Crystal record: CuZn3O4 (Cm)

This crystal was built from MgZn3O4 (Cm; itself made from ZnO by substitution) by replacing Mg by Cu.

PBEsol: plane-wave DFT, gave the structure
SevenNet-l3i5: machine-learned potential, relaxed for itself

Computing times, on virtual CPUs of a shared Intel Xeon (Granite Rapids) server
Method | k-points | One run
PBEsol | 12×12×8 | 2.3 min on 4 CPUs
SevenNet-l3i5 | n/a | under 1 s on 1 CPU
One run is the wall time to compute the 8-atom cell from scratch, at fixed geometry with those k-points, plus any analysis of its bands, orbitals and charges, which differs between methods.

The density of states is a broadened average over interpolated bands, and can be 20% or more from the value at the Fermi level itself. PBEsol often misses the gap of magnetic compounds like this one. The spins were started parallel, and another order may lie lower.

The crystal is monoclinic (Cm). Its primitive cell in extended XYZ format, in Å:
8
Lattice="1.6013 -2.7907 -5.2224 -1.6013 -2.7907 -5.2224 0 5.5787 0.0023" pbc="T T T"
O 0 -3.722 -9.818
O 0 3.7 -1.974
O 0 1.864 -4.591
O 0 -1.88 -7.207
Cu 0 -1.821 -5.217
Zn 0 -3.731 -7.835
Zn 0 3.733 -0.007
Zn 0 1.846 -2.622

At 0 K, SevenNet-l3i5 finds no imaginary vibration in a supercell of 64 atoms.

Property | PBEsol | SevenNet-l3i5
Formation energy (eV/atom) | −1.167 | −1.134
Spin moment per atom (μB) | 0.12 | n/a
Volume per atom (Å³) | 11.66 | 12.30
Bulk modulus (GPa) | n/a | 121
Density of states at E_F (states/eV per atom) | 0.36 | n/a

It has no band gap in PBEsol.